Computed properties of Hf2TiTaSi4 (Pmm2)

This crystal was built from Hf2TiVSi4 (Pmm2; itself made from TiSi by substitution) by replacing V by Ta.

How was it computed?
Structure relaxed by PBE in the program VASP. Relaxed separately: the machine-learned potential MACE-MPA-0 and PBEsol (our DFT code).

Computing times, on virtual CPUs of a shared Intel Xeon (Granite Rapids) server
Method | k-points | One run
PBE (VASP) | 11×5×8 | not given
PBEsol (our DFT code) | 11×5×8 | 90 s on 1 CPU
r2SCAN (our DFT code) | 11×5×8 | 2 min on 2 CPUs
MACE-MPA-0 | n/a | under 1 s on 1 CPU
One run is the wall time to compute the 8-atom cell from scratch, at fixed geometry with those k-points, plus any analysis of its bands, orbitals and charges, which differs between methods.

A machine-learned potential finds that this structure, once disturbed, distorts and gains at least 299 meV per atom. The relaxed crystal lies within 0.1 Å of the higher symmetry Pmmm. In a test of crystals so near a higher symmetry, about one in twenty had stopped over 1 meV per atom short of its minimum. The density of states is a broadened average over interpolated bands, and can be 20% or more from the value at the Fermi level itself.

Where are the atoms?
The crystal is orthorhombic (Pmm2). Its primitive cell in POSCAR format:
Hf2TiTaSi4
1.0
3.7396 0 0
0 7.6056 0
0 0 4.6367
Si Ti Ta Hf
4 1 1 2
Direct
0 0.7469 0.5508
0 0.2531 0.5508
0.5 0.2502 0.0541
0.5 0.7498 0.0541
0.5 0.5 0.5505
0.5 0 0.5477
0 0.5 0.0504
0 0 0.0475

What is known of its stability?
At 0 K, MACE-MPA-0 finds it unstable, with imaginary vibration at the zone centre (down to 57i cm⁻¹).

What does the calculation predict?
Property | PBE | MACE-MPA-0 | PBEsol
Formation energy (eV/atom) | −0.396 | −0.399 | −0.477
Volume per atom (Å³) | 16.48 | 16.53 | 15.92
Density of states at E_F (states/eV per atom) | 0.57 | n/a | 0.57

It has no band gap in PBE, and the states at the Fermi level are mainly Hf d, Ti d and Ta d.